Tetragonal Sb2O2Se from first principles

Sb2O2Se was built from Bi2O2Se (I4/mmm) by replacing Bi by Sb.

The geometry is from r2SCAN (VASP, 520 eV cutoff) under symmetry constraints. Single-point runs followed with the hybrid HSE06 (VASP). Values from PBEsol (VASP) and the machine-learned potential MACE-MPA-0 follow a separate relaxation.

Computing times, on virtual CPUs of a shared AMD EPYC server
Method | k-points | One run
r2SCAN (VASP) | 9×9×9 | not given
r2SCAN (GPAW) | 9×9×9 | 12 min on 8 CPUs
PBEsol (VASP) | 9×9×9 | not given
SCAN (VASP) | 9×9×9 | not given
CAM-B3LYP (VASP) | 5×5×5 | not given
HSE06 (VASP) | 8×8×8 | not given
MACE-MPA-0 | n/a | under 1 s on 1 CPU
One run is the wall time to compute the 5-atom cell from scratch, at fixed geometry with those k-points, plus any analysis of its bands, orbitals and charges, which differs between methods. HSE06 (VASP) takes its exact exchange from every second k-point along each axis.

A machine-learned potential finds that this structure, once disturbed, distorts and gains at least 30 meV per atom. Spin-orbit coupling is left out of the properties listed below, though the crystal holds Sb.

Property | Method and value
Band gap (eV) | r2SCAN gives 0.25, HSE06 gives 0.60, PBEsol gives 0.00
Formation energy (eV/atom) | r2SCAN gives −0.930, PBEsol gives −0.973, MACE-MPA-0 gives −0.969
Volume per atom (Å³) | r2SCAN gives 16.86, PBEsol gives 16.52, MACE-MPA-0 gives 17.49
Bulk modulus (GPa) | PBEsol gives 95
Shear modulus (GPa) | PBEsol gives 22
Highest TO phonon at Γ (cm⁻¹) | PBEsol gives 423, MACE-MPA-0 gives 385

CAM-B3LYP typically makes a semiconductor's gap 2.5 eV too wide. The hybrid CAM-B3LYP in the program VASP disagrees on the band gap, giving 3.10 eV.

At 0 K, PBEsol finds it unstable, with imaginary vibration at the zone centre (down to 50i cm⁻¹).

data_Sb2O2Se
_symmetry_space_group_name_H-M 'I4/mmm'
_symmetry_Int_Tables_number 139
_cell_length_a 3.777
_cell_length_b 3.777
_cell_length_c 11.822
_cell_angle_alpha 90
_cell_angle_beta 90
_cell_angle_gamma 90
loop_
_atom_site_label
_atom_site_fract_x
_atom_site_fract_y
_atom_site_fract_z
O1 0 0.5 0.25
Se1 0 0 0
Sb1 0 0 0.353